Relaxed structures: SrTaNO2

A uniaxial stress strained SrTaNO2 along [010]. Positive strain is tensile. Indices refer to the conventional cell of the ordered crystal (Pmc21). On the cubic axes of the simpler crystal in which N and O aren't told apart, [010] is of the type <110>. The atoms and the rest of the lattice relaxed, so that the only stress is the imposed one.

SrTaNO2 (Pmc21), relaxed in HSE06 (VASP):
{"group": "Pmc2_1", "cell": {"a": 3.971, "b": 5.766, "c": 5.765}, "sites": [["N", "2b", 0.5, 0.4895, 0.7355], ["O", "2a", 0, 0.2301, 0.467], ["O", "2b", 0.5, 0.0144, 0.2011], ["Sr", "2a", 0, 0.2364, 0.9971], ["Ta", "2b", 0.5, 0.2662, 0.496]]}

SrTaNO2 (Pmc21), relaxed in TPSS (VASP):
{"group": "Pmc2_1", "cell": {"a": 4.003, "b": 5.795, "c": 5.783}, "sites": [["N", "2b", 0.5, 0.4875, 0.7384], ["O", "2a", 0, 0.2282, 0.4689], ["O", "2b", 0.5, 0.0193, 0.2002], ["Sr", "2a", 0, 0.2378, 0.9955], ["Ta", "2b", 0.5, 0.2648, 0.4937]]}

SrTaNO2 (Pmc21), -2% uniaxial strain along [010], relaxed in HSE06 (VASP):
{"group": "Pmc2_1", "cell": {"a": 3.996, "b": 5.652, "c": 5.783}, "sites": [["N", "2b", 0.5, 0.4836, 0.7406], ["O", "2a", 0, 0.2309, 0.4682], ["O", "2b", 0.5, 0.0242, 0.1942], ["Sr", "2a", 0, 0.2431, 0.9983], ["Ta", "2b", 0.5, 0.2635, 0.4955]]}

SrTaNO2 (Pmc21), -2% uniaxial strain along [010], relaxed in PBEsol (VASP):
{"group": "Pmc2_1", "cell": {"a": 3.996, "b": 5.636, "c": 5.767}, "sites": [["N", "2b", 0.5, 0.4796, 0.7462], ["O", "2a", 0, 0.2284, 0.4688], ["O", "2b", 0.5, 0.0316, 0.1896], ["Sr", "2a", 0, 0.2463, 0.9987], ["Ta", "2b", 0.5, 0.2614, 0.4935]]}

SrTaNO2 (Pmc21), -2% uniaxial strain along [010], relaxed in r2SCAN (VASP):
{"group": "Pmc2_1", "cell": {"a": 4.005, "b": 5.669, "c": 5.795}, "sites": [["N", "2b", 0.5, 0.4836, 0.7416], ["O", "2a", 0, 0.23, 0.4687], ["O", "2b", 0.5, 0.0243, 0.1943], ["Sr", "2a", 0, 0.2418, 0.9973], ["Ta", "2b", 0.5, 0.2639, 0.4947]]}

SrTaNO2 (Pmc21), -1% uniaxial strain along [010], relaxed in HSE06 (VASP):
{"group": "Pmc2_1", "cell": {"a": 3.984, "b": 5.709, "c": 5.773}, "sites": [["N", "2b", 0.5, 0.4865, 0.7381], ["O", "2a", 0, 0.2305, 0.4677], ["O", "2b", 0.5, 0.0195, 0.1976], ["Sr", "2a", 0, 0.2399, 0.9976], ["Ta", "2b", 0.5, 0.2648, 0.4956]]}

SrTaNO2 (Pmc21), -1% uniaxial strain along [010], relaxed in PBEsol (VASP):
{"group": "Pmc2_1", "cell": {"a": 3.985, "b": 5.693, "c": 5.754}, "sites": [["N", "2b", 0.5, 0.4824, 0.744], ["O", "2a", 0, 0.2278, 0.4687], ["O", "2b", 0.5, 0.0275, 0.1928], ["Sr", "2a", 0, 0.2433, 0.9978], ["Ta", "2b", 0.5, 0.2624, 0.4935]]}

SrTaNO2 (Pmc21), -1% uniaxial strain along [010], relaxed in r2SCAN (VASP):
{"group": "Pmc2_1", "cell": {"a": 3.993, "b": 5.727, "c": 5.784}, "sites": [["N", "2b", 0.5, 0.4869, 0.739], ["O", "2a", 0, 0.2294, 0.4683], ["O", "2b", 0.5, 0.0195, 0.1981], ["Sr", "2a", 0, 0.2384, 0.9965], ["Ta", "2b", 0.5, 0.2652, 0.4949]]}

SrTaNO2 (Pmc21), +1% uniaxial strain along [010], relaxed in HSE06 (VASP):
{"group": "Pmc2_1", "cell": {"a": 3.958, "b": 5.825, "c": 5.76}, "sites": [["N", "2b", 0.5, 0.4929, 0.7324], ["O", "2a", 0, 0.2296, 0.4658], ["O", "2b", 0.5, 0.0087, 0.2048], ["Sr", "2a", 0, 0.2323, 0.997], ["Ta", "2b", 0.5, 0.268, 0.4966]]}

SrTaNO2 (Pmc21), +1% uniaxial strain along [010], relaxed in PBEsol (VASP):
{"group": "Pmc2_1", "cell": {"a": 3.961, "b": 5.808, "c": 5.733}, "sites": [["N", "2b", 0.5, 0.4884, 0.7389], ["O", "2a", 0, 0.2265, 0.4676], ["O", "2b", 0.5, 0.0178, 0.2001], ["Sr", "2a", 0, 0.2361, 0.9963], ["Ta", "2b", 0.5, 0.2651, 0.4939]]}

SrTaNO2 (Pmc21), +1% uniaxial strain along [010], relaxed in r2SCAN (VASP):
{"group": "Pmc2_1", "cell": {"a": 3.966, "b": 5.843, "c": 5.771}, "sites": [["N", "2b", 0.5, 0.4938, 0.7328], ["O", "2a", 0, 0.2283, 0.4663], ["O", "2b", 0.5, 0.0082, 0.2059], ["Sr", "2a", 0, 0.2306, 0.996], ["Ta", "2b", 0.5, 0.2686, 0.4958]]}

SrTaNO2 (Pmc21), +2% uniaxial strain along [010], relaxed in HSE06 (VASP):
{"group": "Pmc2_1", "cell": {"a": 3.944, "b": 5.882, "c": 5.76}, "sites": [["N", "2b", 0.5, 0.4968, 0.7288], ["O", "2a", 0, 0.2292, 0.4642], ["O", "2b", 0.5, 0.0022, 0.2086], ["Sr", "2a", 0, 0.2277, 0.9974], ["Ta", "2b", 0.5, 0.2702, 0.4976]]}

SrTaNO2 (Pmc21), +2% uniaxial strain along [010], relaxed in PBEsol (VASP):
{"group": "Pmc2_1", "cell": {"a": 3.948, "b": 5.866, "c": 5.727}, "sites": [["N", "2b", 0.5, 0.4922, 0.7353], ["O", "2a", 0, 0.2258, 0.4663], ["O", "2b", 0.5, 0.0116, 0.2047], ["Sr", "2a", 0, 0.2316, 0.996], ["Ta", "2b", 0.5, 0.2669, 0.4944]]}

SrTaNO2 (Pmc21), +2% uniaxial strain along [010], relaxed in r2SCAN (VASP):
{"group": "Pmc2_1", "cell": {"a": 3.951, "b": 5.901, "c": 5.771}, "sites": [["N", "2b", 0.5, 0.4981, 0.7288], ["O", "2a", 0, 0.2279, 0.4645], ["O", "2b", 0.5, 0.0012, 0.2103], ["Sr", "2a", 0, 0.2258, 0.9964], ["Ta", "2b", 0.5, 0.2708, 0.4968]]}

SrTaNO2 (Pmc21), +2% uniaxial strain along [010], relaxed in TPSS (VASP):
{"group": "Pmc2_1", "cell": {"a": 3.978, "b": 5.911, "c": 5.767}, "sites": [["N", "2b", 0.5, 0.4946, 0.7318], ["O", "2a", 0, 0.2269, 0.4671], ["O", "2b", 0.5, 0.0078, 0.209], ["Sr", "2a", 0, 0.2295, 0.9945], ["Ta", "2b", 0.5, 0.2681, 0.4943]]}

SrTaNO2 (Pmc21), +2% uniaxial strain along [010], other dimensions held, relaxed in HSE06 (VASP):
{"group": "Pmc2_1", "cell": {"a": 3.971, "b": 5.882, "c": 5.766}, "sites": [["N", "2b", 0.5, 0.4953, 0.7298], ["O", "2a", 0, 0.2308, 0.4651], ["O", "2b", 0.5, 0.0042, 0.2059], ["Sr", "2a", 0, 0.2289, 0.998], ["Ta", "2b", 0.5, 0.2698, 0.4978]]}

SrTaNO2 (Pmc21), +2% uniaxial strain along [010], other dimensions held, relaxed in PBEsol (VASP):
{"group": "Pmc2_1", "cell": {"a": 3.973, "b": 5.866, "c": 5.743}, "sites": [["N", "2b", 0.5, 0.4908, 0.7362], ["O", "2a", 0, 0.2276, 0.4666], ["O", "2b", 0.5, 0.0134, 0.2017], ["Sr", "2a", 0, 0.2327, 0.9972], ["Ta", "2b", 0.5, 0.2667, 0.4949]]}

SrTaNO2 (Pmc21), +2% uniaxial strain along [010], other dimensions held, relaxed in r2SCAN (VASP):
{"group": "Pmc2_1", "cell": {"a": 3.98, "b": 5.901, "c": 5.776}, "sites": [["N", "2b", 0.5, 0.4964, 0.73], ["O", "2a", 0, 0.2295, 0.4655], ["O", "2b", 0.5, 0.0035, 0.2072], ["Sr", "2a", 0, 0.2269, 0.997], ["Ta", "2b", 0.5, 0.2704, 0.497]]}
